Relaxed structures: ZrSn3Se8

Biaxial strain was applied to ZrSn3Se8 in the (0001) plane. Positive strain is tensile. The atoms and the rest of the lattice relaxed, so that the only stress is the imposed one.

ZrSn3Se8 (P-3m1), -1.5% biaxial strain in the (0001) plane, relaxed in rVV10:
{"group": "P-3m1", "cell": {"a": 3.842, "c": 24.782}, "sites": [["Se", "2d", "1/3", "2/3", 0.0642], ["Se", "2d", "1/3", "2/3", 0.3159], ["Se", "2d", "1/3", "2/3", 0.5661], ["Se", "2d", "1/3", "2/3", 0.8162], ["Sn", "1b", 0, 0, 0.5], ["Sn", "2c", 0, 0, 0.2498], ["Zr", "1a", 0, 0, 0]]}

ZrSn3Se8 (P-3m1), -0.75% biaxial strain in the (0001) plane, relaxed in rVV10:
{"group": "P-3m1", "cell": {"a": 3.872, "c": 24.616}, "sites": [["Se", "2d", "1/3", "2/3", 0.064], ["Se", "2d", "1/3", "2/3", 0.3164], ["Se", "2d", "1/3", "2/3", 0.5662], ["Se", "2d", "1/3", "2/3", 0.8159], ["Sn", "1b", 0, 0, 0.5], ["Sn", "2c", 0, 0, 0.2502], ["Zr", "1a", 0, 0, 0]]}

ZrSn3Se8 (P-3m1), +0.75% biaxial strain in the (0001) plane, relaxed in rVV10:
{"group": "P-3m1", "cell": {"a": 3.93, "c": 24.253}, "sites": [["Se", "2d", "1/3", "2/3", 0.0639], ["Se", "2d", "1/3", "2/3", 0.3176], ["Se", "2d", "1/3", "2/3", 0.5665], ["Se", "2d", "1/3", "2/3", 0.8152], ["Sn", "1b", 0, 0, 0.5], ["Sn", "2c", 0, 0, 0.2511], ["Zr", "1a", 0, 0, 0]]}

ZrSn3Se8 (P-3m1), +1.5% biaxial strain in the (0001) plane, relaxed in rVV10:
{"group": "P-3m1", "cell": {"a": 3.959, "c": 24.056}, "sites": [["Se", "2d", "1/3", "2/3", 0.0639], ["Se", "2d", "1/3", "2/3", 0.3184], ["Se", "2d", "1/3", "2/3", 0.5666], ["Se", "2d", "1/3", "2/3", 0.8147], ["Sn", "1b", 0, 0, 0.5], ["Sn", "2c", 0, 0, 0.2518], ["Zr", "1a", 0, 0, 0]]}

ZrSn3Se8 (P-3m1), +1.5% biaxial strain in the (0001) plane, other dimensions held, relaxed in rVV10:
{"group": "P-3m1", "cell": {"a": 3.959, "c": 24.44}, "sites": [["Se", "2d", "1/3", "2/3", 0.063], ["Se", "2d", "1/3", "2/3", 0.3172], ["Se", "2d", "1/3", "2/3", 0.5657], ["Se", "2d", "1/3", "2/3", 0.8142], ["Sn", "1b", 0, 0, 0.5], ["Sn", "2c", 0, 0, 0.2514], ["Zr", "1a", 0, 0, 0]]}
